Relaxed structures: GaAlSe3

Sheets with different numbers of (010) layers were taken from layered GaAlSe3, stacked as in the bulk. Indices refer to the conventional cell of the ordered crystal (Cmc21). Each sheet stands free in vacuum, and its atoms and in-plane lattice relaxed.

GaAlSe3 (Cmc21), relaxed in rVV10 (our DFT code):
{"group": "Cmc2_1", "cell": {"a": 3.861, "b": 19.594, "c": 6.296}, "sites": [["Al", "4a", 0, 0.3317, 0.9393], ["Ga", "4a", 0, 0.1186, 0.9991], ["Se", "4a", 0, 0.1057, 0.6191], ["Se", "4a", 0, 0.2275, 0.2047], ["Se", "4a", 0, 0.436, 0.6715]]}

A sheet of GaAlSe3 (Cmc21), 1 layer, relaxed in HSE06+D3 (VASP):
10
Lattice="6.1815 0 0 0 3.7697 0 0 0 20.2885" pbc="T T F"
Se 4.141 1.885 6.562
Se 0.751 0 7.379
Ga 3.092 0 7.623
Al 5.792 1.885 8.563
Se 4.359 0 9.707
Se 1.268 1.885 10.581
Al 2.701 0 11.725
Ga 0.001 1.885 12.665
Se 3.841 1.885 12.91
Se 1.05 0 13.727

A sheet of GaAlSe3 (Cmc21), 1 layer, relaxed in rVV10 (our DFT code):
10
Lattice="6.301 0 0 0 3.8464 0 0 0 20.2885" pbc="T T F"
Se 4.22 1.923 6.502
Se 0.755 0 7.304
Ga 3.143 0 7.586
Al 5.918 1.923 8.533
Se 4.449 0 9.71
Se 1.298 1.923 10.579
Al 2.767 0 11.756
Ga 6.293 1.923 12.702
Se 3.905 1.923 12.985
Se 1.07 0 13.786

A sheet of GaAlSe3 (Cmc21), 1 layer, relaxed in r2SCAN+D3(BJ) (our DFT code):
10
Lattice="6.1908 0 0 0 3.7725 0 0 0 20.2885" pbc="T T F"
Se 4.135 1.886 6.564
Se 0.758 0 7.369
Ga 3.095 0 7.632
Al 5.806 1.886 8.559
Se 4.367 0 9.714
Se 1.271 1.886 10.575
Al 2.711 0 11.729
Ga 0 1.886 12.656
Se 3.853 1.886 12.92
Se 1.039 0 13.724

A sheet of GaAlSe3 (Cmc21), 2 layers, relaxed in HSE06+D3 (VASP):
20
Lattice="6.1749 0 0 0 3.7691 0 0 0 30.0855" pbc="T T F"
Se 4.136 1.885 6.513
Se 0.748 0 7.331
Ga 3.089 0 7.575
Al 5.785 1.885 8.518
Se 4.353 0 9.659
Se 1.262 1.885 10.538
Al 2.697 0 11.672
Ga 0.002 1.885 12.628
Se 3.836 1.885 12.856
Se 1.058 0 13.678
Se 4.145 0 16.408
Se 0.748 1.885 17.229
Ga 3.09 1.885 17.457
Al 5.785 0 18.413
Se 4.349 1.885 19.548
Se 1.266 0 20.426
Al 2.698 1.885 21.568
Ga 0.001 0 22.511
Se 3.836 0 22.754
Se 1.049 1.885 23.573

A sheet of GaAlSe3 (Cmc21), 2 layers, relaxed in rVV10 (our DFT code):
20
Lattice="6.2986 0 0 0 3.856 0 0 0 30.0855" pbc="T T F"
Se 4.218 1.928 6.512
Se 0.754 0 7.313
Ga 3.142 0 7.594
Al 5.917 1.928 8.541
Se 4.447 0 9.717
Se 1.29 1.928 10.587
Al 2.767 0 11.751
Ga 6.292 1.928 12.72
Se 3.9 1.928 12.979
Se 1.079 0 13.791
Se 4.229 0 16.294
Se 0.75 1.928 17.106
Ga 3.143 1.928 17.366
Al 5.916 0 18.335
Se 4.439 1.928 19.498
Se 1.298 0 20.368
Al 2.768 1.928 21.545
Ga 6.291 0 22.492
Se 3.903 0 22.773
Se 1.069 1.928 23.573

A sheet of GaAlSe3 (Cmc21), 2 layers, relaxed in r2SCAN+D3(BJ) (our DFT code):
20
Lattice="6.1852 0 0 0 3.7757 0 0 0 30.0855" pbc="T T F"
Se 4.131 1.888 6.578
Se 0.756 0 7.385
Ga 3.093 0 7.645
Al 5.801 1.888 8.576
Se 4.361 0 9.727
Se 1.264 1.888 10.594
Al 2.708 0 11.736
Ga 0.002 1.888 12.684
Se 3.848 1.888 12.925
Se 1.05 0 13.739
Se 4.142 0 16.347
Se 0.755 1.888 17.161
Ga 3.094 1.888 17.402
Al 5.8 0 18.35
Se 4.356 1.888 19.491
Se 1.269 0 20.359
Al 2.708 1.888 21.51
Ga 0 0 22.441
Se 3.848 0 22.7
Se 1.038 1.888 23.507

A sheet of GaAlSe3 (Cmc21), 3 layers, relaxed in HSE06+D3 (VASP):
30
Lattice="6.1767 0 0 0 3.7777 0 0 0 39.8825" pbc="T T F"
Se 4.137 1.889 6.576
Se 0.747 0 7.388
Ga 3.089 0 7.634
Al 5.788 1.889 8.573
Se 4.356 0 9.717
Se 1.264 1.889 10.582
Al 2.699 0 11.719
Ga 0 1.889 12.669
Se 3.835 1.889 12.9
Se 1.056 0 13.714
Se 4.145 0 16.381
Se 0.747 1.889 17.194
Ga 3.089 1.889 17.426
Al 5.788 0 18.374
Se 4.354 1.889 19.51
Se 1.265 0 20.373
Al 2.7 1.889 21.508
Ga 0.001 0 22.457
Se 3.836 0 22.688
Se 1.057 1.889 23.502
Se 4.144 1.889 26.169
Se 0.747 0 26.983
Ga 3.089 0 27.214
Al 5.787 1.889 28.164
Se 4.352 0 29.3
Se 1.268 1.889 30.166
Al 2.7 0 31.309
Ga 0 1.889 32.248
Se 3.835 1.889 32.494
Se 1.048 0 33.307

A sheet of GaAlSe3 (Cmc21), 3 layers, relaxed in rVV10 (our DFT code):
30
Lattice="6.2977 0 0 0 3.8615 0 0 0 39.8825" pbc="T T F"
Se 4.216 1.931 6.558
Se 0.753 0 7.355
Ga 3.141 0 7.638
Al 5.917 1.931 8.583
Se 4.447 0 9.76
Se 1.29 1.931 10.625
Al 2.767 0 11.788
Ga 6.29 1.931 12.755
Se 3.898 1.931 13.016
Se 1.078 0 13.824
Se 4.228 0 16.309
Se 0.751 1.931 17.12
Ga 3.143 1.931 17.377
Al 5.917 0 18.345
Se 4.44 1.931 19.507
Se 1.291 0 20.376
Al 2.768 1.931 21.537
Ga 6.292 0 22.505
Se 3.9 0 22.763
Se 1.079 1.931 23.574
Se 4.227 1.931 26.058
Se 0.749 0 26.867
Ga 3.141 0 27.127
Al 5.916 1.931 28.094
Se 4.439 0 29.258
Se 1.299 1.931 30.122
Al 2.768 0 31.3
Ga 6.29 1.931 32.244
Se 3.901 1.931 32.528
Se 1.067 0 33.324

A sheet of GaAlSe3 (Cmc21), 3 layers, relaxed in r2SCAN+D3(BJ) (our DFT code):
30
Lattice="6.1837 0 0 0 3.7781 0 0 0 39.8825" pbc="T T F"
Se 4.129 1.889 6.615
Se 0.755 0 7.42
Ga 3.091 0 7.681
Al 5.799 1.889 8.61
Se 4.36 0 9.762
Se 1.263 1.889 10.627
Al 2.707 0 11.769
Ga 0.001 1.889 12.716
Se 3.846 1.889 12.958
Se 1.049 0 13.77
Se 4.142 0 16.364
Se 0.755 1.889 17.179
Ga 3.094 1.889 17.416
Al 5.799 0 18.367
Se 4.355 1.889 19.506
Se 1.263 0 20.377
Al 2.707 1.889 21.516
Ga 0.002 0 22.466
Se 3.847 0 22.704
Se 1.05 1.889 23.519
Se 4.141 1.889 26.112
Se 0.754 0 26.925
Ga 3.093 0 27.166
Al 5.799 1.889 28.113
Se 4.355 0 29.255
Se 1.268 1.889 30.12
Al 2.708 0 31.272
Ga 6.183 1.889 32.202
Se 3.846 1.889 32.463
Se 1.037 0 33.268
